Relaxed structures: YAuSn

In YAuSn, every Y atom was replaced by Mg, La or Lu. Each began in the structure of YAuSn, and the atoms and the lattice relaxed within its symmetry.

MgAuSn (P63mc), relaxed in PBE (VASP):
{"group": "P6_3mc", "cell": {"a": 4.489, "c": 7.904}, "sites": [["Au", "2b", "1/3", "2/3", 0.6057], ["Mg", "2a", 0, 0, 0.2236], ["Sn", "2b", "1/3", "2/3", 0.963]]}

MgAuSn (P63mc), relaxed in r2SCAN (our DFT code):
{"group": "P6_3mc", "cell": {"a": 4.445, "c": 7.809}, "sites": [["Au", "2b", "1/3", "2/3", 0.6055], ["Mg", "2a", 0, 0, 0.2238], ["Sn", "2b", "1/3", "2/3", 0.963]]}

LuAuSn (P63mc), relaxed in PBEsol (our DFT code):
{"group": "P6_3mc", "cell": {"a": 4.597, "c": 7.232}, "sites": [["Au", "2b", "1/3", "2/3", 0.577], ["Lu", "2a", 0, 0, 0.2436], ["Sn", "2b", "1/3", "2/3", 0.9717]]}

LuAuSn (P63mc), relaxed in PBE (VASP):
{"group": "P6_3mc", "cell": {"a": 4.668, "c": 7.375}, "sites": [["Au", "2b", "1/3", "2/3", 0.5788], ["Lu", "2a", 0, 0, 0.242], ["Sn", "2b", "1/3", "2/3", 0.9714]]}

MgAuSn (P63mc), held on the lattice of YAuSn, relaxed in PBEsol (our DFT code):
{"group": "P6_3mc", "cell": {"a": 4.641, "c": 7.334}, "sites": [["Au", "2b", "1/3", "2/3", 0.5972], ["Mg", "2a", 0, 0, 0.2204], ["Sn", "2b", "1/3", "2/3", 0.9747]]}

MgAuSn (P63mc), held on the lattice of YAuSn, relaxed in PBE (VASP):
{"group": "P6_3mc", "cell": {"a": 4.706, "c": 7.468}, "sites": [["Au", "2b", "1/3", "2/3", 0.6022], ["Mg", "2a", 0, 0, 0.2142], ["Sn", "2b", "1/3", "2/3", 0.9759]]}

MgAuSn (P63mc), held on the lattice of YAuSn, relaxed in r2SCAN (our DFT code):
{"group": "P6_3mc", "cell": {"a": 4.669, "c": 7.48}, "sites": [["Au", "2b", "1/3", "2/3", 0.6056], ["Mg", "2a", 0, 0, 0.2107], ["Sn", "2b", "1/3", "2/3", 0.976]]}
